Relaxed structures: Ba2NiSbO6

In Ba2NiSbO6, a fraction x of the Ba atoms was replaced by Ca. Every composition used one cell of 10 atoms with 2 of these sites, and the atoms and the lattice relaxed.

Ba2NiSbO6 (Fm-3m), relaxed in BLYP (Quantum ESPRESSO):
{"group": "Fm-3m", "cell": {"a": 8.253}, "sites": [["Ba", "8c", 0.25, 0.25, 0.25], ["Ni", "4a", 0, 0, 0], ["O", "24e", 0, 0, 0.2485], ["Sb", "4b", 0, 0, 0.5]]}

Ba2NiSbO6 (Fm-3m), relaxed in TPSS (VASP):
{"group": "Fm-3m", "cell": {"a": 8.049}, "sites": [["Ba", "8c", 0.25, 0.25, 0.25], ["Ni", "4a", 0, 0, 0], ["O", "24e", 0, 0, 0.2481], ["Sb", "4b", 0, 0, 0.5]]}

Ba2NiSbO6 (Fm-3m), relaxed in HSE06 (our DFT code):
{"group": "Fm-3m", "cell": {"a": 7.993}, "sites": [["Ba", "8c", 0.25, 0.25, 0.25], ["Ni", "4a", 0, 0, 0], ["O", "24e", 0, 0, 0.2482], ["Sb", "4b", 0, 0, 0.5]]}

Ba2NiSbO6 (Fm-3m), relaxed in HSE12 (our DFT code):
{"group": "Fm-3m", "cell": {"a": 7.97}, "sites": [["Ba", "8c", 0.25, 0.25, 0.25], ["Ni", "4a", 0, 0, 0], ["O", "24e", 0, 0, 0.248], ["Sb", "4b", 0, 0, 0.5]]}

BaCaNiSbO6 (F-43m), unstable to distortion according to a learned potential, relaxed in PBEsol (our DFT code):
{"group": "F-43m", "cell": {"a": 7.846}, "sites": [["Ba", "4c", 0.25, 0.25, 0.25], ["Ca", "4d", 0.25, 0.25, 0.75], ["Ni", "4a", 0, 0, 0], ["O", "24f", 0, 0, 0.2458], ["Sb", "4b", 0, 0, 0.5]]}

BaCaNiSbO6 (F-43m), unstable to distortion according to a learned potential, relaxed in BLYP (Quantum ESPRESSO):
{"group": "F-43m", "cell": {"a": 8.081}, "sites": [["Ba", "4c", 0.25, 0.25, 0.25], ["Ca", "4d", 0.25, 0.25, 0.75], ["Ni", "4a", 0, 0, 0], ["O", "24f", 0, 0, 0.247], ["Sb", "4b", 0, 0, 0.5]]}

BaCaNiSbO6 (F-43m), unstable to distortion according to a learned potential, relaxed in TM (VASP):
{"group": "F-43m", "cell": {"a": 7.886}, "sites": [["Ba", "4c", 0.25, 0.25, 0.25], ["Ca", "4d", 0.25, 0.25, 0.75], ["Ni", "4a", 0, 0, 0], ["O", "24f", 0, 0, 0.2469], ["Sb", "4b", 0, 0, 0.5]]}

BaCaNiSbO6 (F-43m), unstable to distortion according to a learned potential, relaxed in TPSS (VASP):
{"group": "F-43m", "cell": {"a": 7.912}, "sites": [["Ba", "4c", 0.25, 0.25, 0.25], ["Ca", "4d", 0.25, 0.25, 0.75], ["Ni", "4a", 0, 0, 0], ["O", "24f", 0, 0, 0.2469], ["Sb", "4b", 0, 0, 0.5]]}

BaCaNiSbO6 (F-43m), unstable to distortion according to a learned potential, relaxed in HSE06 (our DFT code):
{"group": "F-43m", "cell": {"a": 7.849}, "sites": [["Ba", "4c", 0.25, 0.25, 0.25], ["Ca", "4d", 0.25, 0.25, 0.75], ["Ni", "4a", 0, 0, 0], ["O", "24f", 0, 0, 0.2468], ["Sb", "4b", 0, 0, 0.5]]}

BaCaNiSbO6 (F-43m), unstable to distortion according to a learned potential, relaxed in HSE12 (our DFT code):
{"group": "F-43m", "cell": {"a": 7.827}, "sites": [["Ba", "4c", 0.25, 0.25, 0.25], ["Ca", "4d", 0.25, 0.25, 0.75], ["Ni", "4a", 0, 0, 0], ["O", "24f", 0, 0, 0.2468], ["Sb", "4b", 0, 0, 0.5]]}

Ca2NiSbO6 (Fm-3m), unstable to distortion according to a learned potential, relaxed in PBEsol (our DFT code):
{"group": "Fm-3m", "cell": {"a": 7.689}, "sites": [["Ca", "8c", 0.25, 0.25, 0.25], ["Ni", "4a", 0, 0, 0], ["O", "24e", 0, 0, 0.2448], ["Sb", "4b", 0, 0, 0.5]]}

Ca2NiSbO6 (Fm-3m), unstable to distortion according to a learned potential, relaxed in BLYP (Quantum ESPRESSO):
{"group": "Fm-3m", "cell": {"a": 7.888}, "sites": [["Ca", "8c", 0.25, 0.25, 0.25], ["Ni", "4a", 0, 0, 0], ["O", "24e", 0, 0, 0.2457], ["Sb", "4b", 0, 0, 0.5]]}

Ca2NiSbO6 (Fm-3m), unstable to distortion according to a learned potential, relaxed in TM (VASP):
{"group": "Fm-3m", "cell": {"a": 7.723}, "sites": [["Ca", "8c", 0.25, 0.25, 0.25], ["Ni", "4a", 0, 0, 0], ["O", "24e", 0, 0, 0.2456], ["Sb", "4b", 0, 0, 0.5]]}

Ca2NiSbO6 (Fm-3m), unstable to distortion according to a learned potential, relaxed in HSE06 (our DFT code):
{"group": "Fm-3m", "cell": {"a": 7.687}, "sites": [["Ca", "8c", 0.25, 0.25, 0.25], ["Ni", "4a", 0, 0, 0], ["O", "24e", 0, 0, 0.2457], ["Sb", "4b", 0, 0, 0.5]]}

Ca2NiSbO6 (Fm-3m), unstable to distortion according to a learned potential, relaxed in HSE12 (our DFT code):
{"group": "Fm-3m", "cell": {"a": 7.665}, "sites": [["Ca", "8c", 0.25, 0.25, 0.25], ["Ni", "4a", 0, 0, 0], ["O", "24e", 0, 0, 0.2456], ["Sb", "4b", 0, 0, 0.5]]}
